Relaxed structures: In3GaSe3S

A uniaxial stress strained In3GaSe3S along [11-20]. Positive strain is tensile. Indices refer to the conventional cell of the ordered crystal (P3m1). The atoms and the rest of the lattice relaxed, so that the only stress is the imposed one.

In3GaSe3S (P3m1), +0.8% uniaxial strain along [11-20], relaxed in PBE+D3(BJ) (VASP):
{"group": "Cm", "cell": {"a": 6.784, "b": 3.958, "c": 16.291, "beta": 90.01}, "sites": [["Ga", "2a", 0.3343, 0, 0.0879], ["In", "2a", 0.3335, 0, 0.9267], ["In", "2a", 0.498, 0.5, 0.5792], ["In", "2a", 0.4983, 0.5, 0.4078], ["S", "2a", 0.3329, 0, 0.3369], ["Se", "2a", 0.1683, 0.5, 0.8444], ["Se", "2a", 0.1685, 0.5, 0.1559], ["Se", "2a", 0.3329, 0, 0.6613]]}

In3GaSe3S (P3m1), +1.6% uniaxial strain along [11-20], relaxed in PBE+D3(BJ) (VASP):
{"group": "Cm", "cell": {"a": 6.766, "b": 3.99, "c": 16.267, "beta": 90.01}, "sites": [["Ga", "2a", 0.337, 0, 0.912], ["In", "2a", 0.3355, 0, 0.0734], ["In", "2a", 0.4942, 0.5, 0.4206], ["In", "2a", 0.4949, 0.5, 0.5924], ["S", "2a", 0.3308, 0, 0.6631], ["Se", "2a", 0.1719, 0.5, 0.1555], ["Se", "2a", 0.172, 0.5, 0.8442], ["Se", "2a", 0.3305, 0, 0.3388]]}

In3GaSe3S (P3m1), +2.4% uniaxial strain along [11-20], relaxed in PBE+D3(BJ) (VASP):
{"group": "Cm", "cell": {"a": 6.752, "b": 4.021, "c": 16.227, "beta": 90.02}, "sites": [["Ga", "2a", 0.338, 0, 0.9117], ["In", "2a", 0.3357, 0, 0.0735], ["In", "2a", 0.4925, 0.5, 0.4205], ["In", "2a", 0.493, 0.5, 0.5927], ["S", "2a", 0.3301, 0, 0.6631], ["Se", "2a", 0.1737, 0.5, 0.1554], ["Se", "2a", 0.1737, 0.5, 0.8441], ["Se", "2a", 0.3301, 0, 0.3389]]}

In3GaSe3S (P3m1), +2.4% uniaxial strain along [11-20], other dimensions held, relaxed in PBE+D3(BJ) (VASP):
{"group": "Cm", "cell": {"a": 6.802, "b": 4.021, "c": 16.317, "beta": 90.0}, "sites": [["Ga", "2a", 0.3361, 0, 0.9123], ["In", "2a", 0.3349, 0, 0.0735], ["In", "2a", 0.4943, 0.5, 0.4206], ["In", "2a", 0.4958, 0.5, 0.5922], ["S", "2a", 0.3318, 0, 0.6619], ["Se", "2a", 0.1712, 0.5, 0.8452], ["Se", "2a", 0.1716, 0.5, 0.1546], ["Se", "2a", 0.3309, 0, 0.3397]]}
